CaScSeS (R3m)

This crystal was derived from CaYSeS (R3m) by replacing Y by Sc.

Method
The geometry is from r2SCAN (our DFT code, 500 eV cutoff) under symmetry constraints. Single-point runs followed with RPA@r2SCAN (VASP). Values from the hybrid HSE06 (our DFT code) and PBEsol (our DFT code) follow a separate relaxation.

Computing times, on virtual CPUs of a shared AMD EPYC server
Method | k-points | One run
r2SCAN (our DFT code) | 10×10×10 | 48 s on 1 CPU
PBEsol (our DFT code) | 10×10×10 | 30 s on 1 CPU
r2SCAN+SOC (our DFT code) | 10×10×10 | 1.7 min on 1 CPU
TM (VASP) | 10×10×10 | not given
HSE06 (our DFT code) | 8×8×8 | 47 s on 4 CPUs
HSE12s (our DFT code) | 8×8×8 | 47 s on 4 CPUs
RPA@r2SCAN (VASP) | n/a | not given
One run is the wall time to compute the 4-atom cell from scratch, at fixed geometry with those k-points, plus any analysis of its bands, orbitals and charges, which differs between methods. The RPA's time for a cell covers about twenty starts of its program, on the primitive cell and several k-meshes, which count as one run.

The formation energy's elemental references include the S8 molecule. The RPA's numerical error is about 5 meV per atom in a crystal with a clear gap and 15 in one without, or at times three times that, so it doesn't resolve smaller differences. HSE06 tends to make a metal's bands too wide and its moments too large, so a GGA is often nearer to measurement. The density of states is a broadened average over interpolated bands, and can be 20% or more from the value at the Fermi level itself.

Structure
The crystal is trigonal (R3m). Its primitive cell in POSCAR format:
CaScSeS
1.0
0 3.3689 -1.945
0 0 -3.8901
-6.512 -1.123 1.945
S Ca Se Sc
1 1 1 1
Direct
0.2487 0.2487 0.7461
0.0001 0.0001 0.0004
0.7609 0.7609 0.2827
0.509 0.509 0.527

Stability
At 0 K, r2SCAN finds no imaginary vibration at the zone centre.

Properties
Formation energy (eV/atom): r2SCAN gives −2.150, HSE06 gives −2.029, PBEsol gives −1.961, RPA@r2SCAN gives −2.092
Volume per atom (Å³): r2SCAN gives 21.34, HSE06 gives 21.18, PBEsol gives 20.57
Bulk modulus (GPa): HSE06 gives 75, PBEsol gives 76
Density of states at E_F (states/eV per atom): r2SCAN gives 0.45, HSE06 gives 0.36, PBEsol gives 0.43
Shear modulus (GPa): HSE06 gives 51, PBEsol gives 50
Debye temperature from elasticity (K): HSE06 gives 435, PBEsol gives 428

It has no band gap in r2SCAN, and the states at the Fermi level are mainly Sc d. It has none in HSE06 or HSE12s either.